Relaxed structures: Cu2ZnGeS2Se2

One point defect at a time was put into Cu2ZnGeS2Se2: Cu-on-S antisite; Ar interstitial. The perfect cell has 40 atoms. Its lattice was held, and the atoms relaxed.

A neutral Cu-on-S antisite in Cu2ZnGeS2Se2 (Fmm2), 40-atom cell, spin-polarized, relaxed in r2SCAN:
40
Lattice="7.6191 3.862 5.4595 7.6191 3.862 -5.4595 -3.8095 7.724 5.4595" pbc="T T T"
Ge 7.601 3.881 -2.62
S 5.775 3.856 -1.249
S 5.539 7.717 -1.232
Cu 9.542 7.711 -0.917
Cu 5.624 5.776 -0.08
Cu 5.638 9.674 -0.107
Cu 1.946 1.945 0.006
Cu 1.918 5.792 -0.001
Cu 9.457 5.481 0.187
Se 7.532 5.835 1.428
Se 7.525 9.623 1.425
Se 3.8 9.685 1.437
Se 11.454 9.656 1.381
Se 0.035 1.972 1.49
Se 3.861 2.021 1.452
Se 3.816 5.71 1.476
Ge 0.013 7.709 2.843
Ge 11.37 11.58 2.842
Zn 3.872 7.687 2.862
Ge 7.649 7.729 2.882
Zn 11.418 7.722 2.905
Zn 7.622 11.64 2.852
Zn -0.006 3.872 3.112
Ge 3.75 3.855 3.069
S 5.779 3.867 4.228
S 5.819 7.726 4.231
S 9.477 7.727 4.239
S -1.798 7.76 4.223
S 1.874 7.752 4.173
S 5.653 11.559 4.184
S 9.547 11.557 4.215
Cu 5.8 5.785 5.413
Cu 1.928 9.656 5.41
Cu 5.761 9.655 5.422
Cu 9.556 13.509 5.365
Cu 1.831 6.087 5.621
Se 3.831 9.624 6.873
Se 7.631 9.629 6.937
Se 7.651 13.498 6.853
Zn 3.862 11.577 8.365

A neutral Cu-on-S antisite in Cu2ZnGeS2Se2 (Fmm2), 40-atom cell, spin-polarized, relaxed in PBEsol (doubtful):
40
Lattice="7.5864 3.8427 5.4105 7.5864 3.8427 -5.4105 -3.7932 7.6854 5.4105" pbc="T T T"
Ge 7.571 3.86 -2.603
S 5.733 3.836 -1.227
S 5.553 7.675 -1.206
Cu 9.511 7.676 -0.816
Cu 5.59 5.745 -0.087
Cu 5.608 9.623 -0.115
Cu 1.94 1.935 0.007
Cu 1.899 5.768 0
Cu 9.403 5.443 0.177
Se 11.407 9.591 1.338
Se 3.843 2.008 1.43
Se 3.792 5.69 1.445
Se 7.482 5.79 1.391
Se 3.778 9.62 1.395
Se 7.484 9.59 1.385
Se 0.042 1.985 1.462
Ge 0.009 7.673 2.807
Zn 3.857 7.651 2.837
Ge 11.33 11.518 2.815
Zn 7.595 11.579 2.827
Ge 7.622 7.692 2.851
Zn 11.362 7.681 2.874
Zn 0.046 3.844 3.118
Ge 3.707 3.842 3.059
S 1.88 7.731 4.143
S 5.755 3.854 4.198
S -1.808 7.725 4.203
S 5.783 7.681 4.206
S 9.452 7.69 4.223
S 5.645 11.479 4.159
S 9.497 11.5 4.195
Cu 9.511 13.448 5.307
Cu 5.781 5.757 5.366
Cu 1.918 9.615 5.361
Cu 5.734 9.591 5.381
Cu 1.824 6.077 5.571
Se 3.812 9.592 6.794
Se 7.609 13.448 6.754
Se 7.598 9.55 6.866
Zn 3.849 11.522 8.291

A neutral Ar interstitial in Cu2ZnGeS2Se2 (Fmm2), 40-atom cell, relaxed in r2SCAN:
41
Lattice="7.6191 3.862 5.4595 7.6191 3.862 -5.4595 -3.8095 7.724 5.4595" pbc="T T T"
Ge 7.502 3.864 -2.594
Ar 8.079 8.108 -1.548
S 5.715 3.874 -1.2
S 5.237 7.777 -1.217
S 10.64 7.658 -0.551
Cu 1.995 1.948 -0.116
Cu 5.59 5.835 -0.052
Cu 9.63 5.706 -0.04
Cu 5.667 9.67 -0.012
Cu 9.732 9.704 0.113
Se 7.63 5.875 1.293
Se 7.652 9.646 1.404
Se 0.125 1.912 1.468
Se 3.806 1.975 1.484
Se 3.75 5.687 1.487
Se 3.813 9.656 1.489
Se 11.571 9.799 1.58
Ge 7.629 7.723 2.791
Ge 0.067 7.624 2.891
Zn 3.787 7.661 2.903
Zn 11.423 7.697 2.894
Zn 7.44 11.581 2.894
Ge 4.088 3.832 3.004
Ge 11.048 11.659 2.96
S 6.047 3.867 4.163
S -1.755 7.702 4.226
S 5.789 7.678 4.154
S 9.443 7.72 4.173
S 5.512 11.58 4.218
S 1.886 7.64 4.275
S 9.301 11.583 4.33
Cu 5.55 9.596 5.295
Cu 5.939 5.791 5.387
Cu 1.829 9.625 5.379
Cu 9.466 9.589 5.437
Cu 9.599 13.561 5.422
Se 7.466 9.701 6.737
Se 3.722 9.615 6.869
Se 7.695 13.394 6.982
Zn 6.279 7.651 7.548
Zn 4.041 11.644 8.219

A neutral Ar interstitial in Cu2ZnGeS2Se2 (Fmm2), 40-atom cell, relaxed in PBEsol:
41
Lattice="7.5864 3.8427 5.4105 7.5864 3.8427 -5.4105 -3.7932 7.6854 5.4105" pbc="T T T"
Ge 7.47 3.84 -2.583
Ar 8.071 8.085 -1.59
S 5.68 3.85 -1.173
S 5.257 7.731 -1.208
S 10.572 7.624 -0.49
Cu 1.997 1.934 -0.126
Cu 5.57 5.807 -0.064
Cu 9.572 5.671 -0.035
Cu 5.659 9.609 -0.028
Cu 9.67 9.652 0.13
Se 7.585 5.827 1.264
Se 3.735 5.667 1.45
Se 7.617 9.61 1.371
Se 0.165 1.924 1.453
Se 3.789 1.954 1.462
Se 3.811 9.583 1.451
Se 11.533 9.738 1.544
Ge 7.596 7.682 2.763
Ge 0.074 7.588 2.855
Zn 3.764 7.618 2.881
Zn 11.383 7.656 2.866
Zn 7.408 11.519 2.881
Ge 11.006 11.604 2.942
Ge 4.056 3.817 2.993
S 5.748 7.632 4.131
S 9.421 7.681 4.147
S 6.009 3.864 4.18
S -1.754 7.662 4.202
S 5.493 11.507 4.2
S 1.892 7.604 4.262
S 9.253 11.524 4.319
Cu 5.509 9.532 5.26
Cu 1.821 9.577 5.332
Cu 5.91 5.781 5.39
Cu 9.437 9.541 5.38
Cu 9.565 13.491 5.375
Se 7.439 9.648 6.641
Se 3.697 9.591 6.807
Se 7.664 13.346 6.882
Zn 6.2 7.617 7.406
Zn 4.006 11.597 8.175
